Relaxed structures: SnO2

In SnO2, one Sn atom in 16 was replaced by Li or Pt. All runs used one cell of 48 atoms, in which the atoms and the lattice relaxed.

Li substituting for Sn in SnO2 (Pa-3), 1 in 16, spin-polarized, relaxed in r2SCAN:
{"group": "R-3", "cell": {"a": 14.44, "c": 8.817}, "sites": [["Li", "3a", 0, 0, 0], ["O", "6c", 0, 0, 0.3422], ["O", "18f", 0.0007, 0.5001, 0.3403], ["O", "18f", 0.0199, 0.6354, 0.8879], ["O", "18f", 0.0235, 0.1393, 0.8886], ["O", "18f", 0.0311, 0.2173, 0.2177], ["O", "18f", 0.0546, 0.8575, 0.4472], ["Sn", "9e", 0, 0.5, 0], ["Sn", "18f", 0.0001, 0.2499, 0.9991], ["Sn", "18f", 0.0815, 0.1654, 0.6681]]}

Li substituting for Sn in SnO2 (Pa-3), 1 in 16, spin-polarized, relaxed in PBEsol:
{"group": "R-3", "cell": {"a": 14.48, "c": 8.824}, "sites": [["Li", "3a", 0, 0, 0], ["O", "6c", 0, 0, 0.3438], ["O", "18f", 0.0004, 0.4999, 0.3396], ["O", "18f", 0.02, 0.6359, 0.8886], ["O", "18f", 0.0237, 0.1389, 0.8879], ["O", "18f", 0.031, 0.2175, 0.2181], ["O", "18f", 0.0546, 0.8574, 0.4478], ["Sn", "9e", 0, 0.5, 0], ["Sn", "18f", 0.0001, 0.249, 0.9983], ["Sn", "18f", 0.0812, 0.1658, 0.6687]]}

Li substituting for Sn in SnO2 (Pa-3), 1 in 16, spin-polarized, relaxed in r2SCAN+rVV10:
{"group": "R-3", "cell": {"a": 14.401, "c": 8.796}, "sites": [["Li", "3a", 0, 0, 0], ["O", "6c", 0, 0, 0.3429], ["O", "18f", 0.0007, 0.5002, 0.3409], ["O", "18f", 0.0199, 0.6355, 0.8877], ["O", "18f", 0.0231, 0.1385, 0.8889], ["O", "18f", 0.0313, 0.2171, 0.2176], ["O", "18f", 0.0544, 0.8571, 0.4475], ["Sn", "9e", 0, 0.5, 0], ["Sn", "18f", 0, 0.7503, 0.0008], ["Sn", "18f", 0.0814, 0.1654, 0.6682]]}

Pt substituting for Sn in SnO2 (Pa-3), 1 in 16, relaxed in r2SCAN:
{"group": "R-3", "cell": {"a": 14.372, "c": 8.848}, "sites": [["O", "6c", 0, 0, 0.3444], ["O", "18f", 0.0003, 0.5017, 0.3404], ["O", "18f", 0.0251, 0.135, 0.8913], ["O", "18f", 0.0271, 0.6385, 0.8854], ["O", "18f", 0.0308, 0.2197, 0.2214], ["O", "18f", 0.0528, 0.8555, 0.4478], ["Pt", "3a", 0, 0, 0], ["Sn", "9e", 0, 0.5, 0], ["Sn", "18f", 0.002, 0.7525, 0.9968], ["Sn", "18f", 0.0825, 0.1658, 0.6673]]}

Pt substituting for Sn in SnO2 (Pa-3), 1 in 16, relaxed in PBEsol:
{"group": "R-3", "cell": {"a": 14.395, "c": 8.872}, "sites": [["O", "6c", 0, 0, 0.3449], ["O", "18f", 0.0003, 0.5022, 0.3402], ["O", "18f", 0.0266, 0.1348, 0.8927], ["O", "18f", 0.0274, 0.7226, 0.2188], ["O", "18f", 0.0311, 0.2195, 0.2218], ["O", "18f", 0.0527, 0.8552, 0.4483], ["Pt", "3a", 0, 0, 0], ["Sn", "9e", 0, 0.5, 0], ["Sn", "18f", 0.0026, 0.7534, 0.9962], ["Sn", "18f", 0.0822, 0.1658, 0.6675]]}

Pt substituting for Sn in SnO2 (Pa-3), 1 in 16, relaxed in r2SCAN+rVV10:
{"group": "R-3", "cell": {"a": 14.339, "c": 8.826}, "sites": [["O", "6c", 0, 0, 0.3447], ["O", "18f", 0.0004, 0.5018, 0.3408], ["O", "18f", 0.0249, 0.1349, 0.8912], ["O", "18f", 0.0269, 0.6384, 0.8853], ["O", "18f", 0.031, 0.2195, 0.2213], ["O", "18f", 0.0527, 0.8552, 0.4481], ["Pt", "3a", 0, 0, 0], ["Sn", "9e", 0, 0.5, 0], ["Sn", "18f", 0.002, 0.7526, 0.9968], ["Sn", "18f", 0.0824, 0.1658, 0.6674]]}
